Crystal record: Sn4P7N (R3)

Sn4P7N was modelled from SnN2 (Pa-3) by replacing 87.5% of the N by P in an ordered pattern.

How was it computed?
Structure relaxed by r2SCAN in the program VASP. Also run on that structure: the hybrid HSE06 (VASP). Relaxed separately: PBEsol (VASP).

Computing times, on virtual CPUs of a shared Intel Xeon server
Method | k-points | One run
r2SCAN (VASP) | 6×6×6 | 3.6 min on 4 CPUs
PBEsol (VASP) | 6×6×6 | 3.1 min on 2 CPUs
HSE06 (VASP) | 6×6×6 | 48 min on 16 CPUs
One run is the wall time to compute the 12-atom cell from scratch, at fixed geometry with those k-points, plus any analysis of its bands, orbitals and charges, which differs between methods. HSE06 (VASP) takes its exact exchange from every second k-point along each axis.

A machine-learned potential finds that this structure, once disturbed, distorts and gains at least 11 meV per atom. The formation energy's elemental references include orthorhombic P. HSE06 tends to make a metal's bands too wide and its moments too large, so a GGA is often nearer to measurement. The density of states is a broadened average over interpolated bands, and can be 20% or more from the value at the Fermi level itself.

Where are the atoms?
data_Sn4P7N
_symmetry_space_group_name_H-M 'R3'
_symmetry_Int_Tables_number 146
_cell_length_a 8.726
_cell_length_b 8.726
_cell_length_c 10.819
_cell_angle_alpha 90
_cell_angle_beta 90
_cell_angle_gamma 120
loop_
_atom_site_label
_atom_site_fract_x
_atom_site_fract_y
_atom_site_fract_z
N1 0 0 0.4177
P1 0 0 0.5744
P2 0.3961 0.0996 0.1983
P3 0.2632 0.2324 0.1344
Sn1 0 0 0.9961
Sn2 0.019 0.5089 0.0046

What does the calculation predict?
Property | Method and value
Formation energy (eV/atom) | r2SCAN gives 0.064, PBEsol gives 0.046
Volume per atom (Å³) | r2SCAN gives 19.82, PBEsol gives 19.60
Density of states within 0.4 eV of E_F (states/eV per atom) | r2SCAN gives 0.21, HSE06 gives 0.16, PBEsol gives 0.26

It has no band gap in r2SCAN, and the states at the Fermi level are mainly P p and Sn s. It has none in HSE06 either.

What is known of its stability?
At 0 K, the machine-learned potential MACE-MPA-0 finds no imaginary vibration at the zone centre. In r2SCAN it is unstable against its elements.